Relaxed structures: MgAl2S4

In MgAl2S4, every S atom was replaced by Se or Te. Each began in the structure of MgAl2S4, and the atoms and the lattice relaxed within its symmetry.

MgAl2S4 (R-3m), relaxed in r2SCAN+D3(BJ) (VASP):
{"group": "R-3m", "cell": {"a": 3.672, "c": 36.534}, "sites": [["Al", "6c", 0, 0, 0.2369], ["Mg", "3a", 0, 0, 0], ["S", "6c", 0, 0, 0.1224], ["S", "6c", 0, 0, 0.2958]]}

MgAl2Se4 (R-3m), relaxed in rev-vdW-DF2 (VASP):
{"group": "R-3m", "cell": {"a": 3.896, "c": 38.689}, "sites": [["Al", "6c", 0, 0, 0.2367], ["Mg", "3a", 0, 0, 0], ["Se", "6c", 0, 0, 0.1245], ["Se", "6c", 0, 0, 0.2964]]}

MgAl2Se4 (R-3m), held on the lattice of MgAl2S4, relaxed in r2SCAN+D3(BJ) (VASP):
{"group": "R-3m", "cell": {"a": 3.672, "c": 36.533}, "sites": [["Al", "6c", 0, 0, 0.2336], ["Mg", "3a", 0, 0, 0], ["Se", "6c", 0, 0, 0.1293], ["Se", "6c", 0, 0, 0.2946]]}

MgAl2Se4 (R-3m), held on the lattice of MgAl2S4, relaxed in rev-vdW-DF2 (VASP):
{"group": "R-3m", "cell": {"a": 3.695, "c": 36.588}, "sites": [["Al", "6c", 0, 0, 0.2333], ["Mg", "3a", 0, 0, 0], ["Se", "6c", 0, 0, 0.1303], ["Se", "6c", 0, 0, 0.2947]]}
